Computed properties of Sr5CaZn6 (Cmmm)

The starting structure is a calculated one from the Alexandria database (agm006103776).

Method
The geometry is from r2SCAN (our DFT code, 500 eV cutoff) under symmetry constraints. Single-point runs followed with the hybrid HSE06 (our DFT code). Values from PBEsol (our DFT code) and the machine-learned potential PET-MAD-S 1.6 follow a separate relaxation.

Computing times, on virtual CPUs of a shared AMD EPYC server
Method | k-points | One run
r2SCAN (our DFT code) | 7×7×5 | 1.9 min on 1 CPU
r2SCAN (VASP) | 7×7×5 | not given
PBEsol (our DFT code) | 7×7×5 | 97 s on 1 CPU
OFR2 (VASP) | 7×7×5 | not given
r2SCAN+SOC (our DFT code) | 7×7×5 | 72 s on 4 CPUs
HSE06 (our DFT code) | 7×7×5 | 40 s on 16 CPUs
HISS (our DFT code) | 7×7×5 | 41 s on 16 CPUs
PET-MAD-S 1.6 | n/a | under 1 s on 1 CPU
One run is the wall time to compute the 12-atom cell from scratch, at fixed geometry with those k-points, plus any analysis of its bands, orbitals and charges, which differs between methods.

HSE06 tends to make a metal's bands too wide and its moments too large, so a GGA is often nearer to measurement. The density of states is a broadened average over interpolated bands, and can be 20% or more from the value at the Fermi level itself.

Structure
The crystal is orthorhombic (Cmmm). Its primitive cell in extended XYZ format, in Å:
12
Lattice="2.7201 -8.16 0 2.7201 8.16 0 0 0 7.7094" pbc="T T T"
Ca 0 0 3.855
Zn 2.72 0 2.014
Zn 2.72 0 5.695
Zn 2.72 -5.505 1.981
Zn 2.72 5.505 5.728
Zn 2.72 5.505 1.981
Zn 2.72 -5.505 5.728
Sr 0 0 0
Sr 2.72 -2.738 0
Sr 2.72 2.738 0
Sr 2.72 -2.712 3.855
Sr 2.72 2.712 3.855

Properties
Property | r2SCAN | HSE06 | PBEsol | PET-MAD-S 1.6
Formation energy (eV/atom) | −0.166 | n/a | −0.146 | −0.190
Volume per atom (Å³) | 28.52 | n/a | 27.24 | 28.39
Bulk modulus (GPa) | n/a | n/a | 30 | 30
Density of states within 0.4 eV of E_F (states/eV per atom) | 0.70 | 0.61 | 0.69 | n/a
Shear modulus (GPa) | n/a | n/a | 20 | 20
Debye temperature from elasticity (K) | n/a | n/a | 235 | 233
Highest phonon at Γ (cm⁻¹) | n/a | n/a | 152 | 152

It has no band gap in r2SCAN, and the states at the Fermi level are mainly Zn p and Sr d. It has none in HSE06 or HISS either. Local-orbital AM05 in the program SIESTA disagrees on the formation energy, giving −0.020 eV/atom.

Stability
At 0 K, PBEsol finds no imaginary vibration at the zone centre.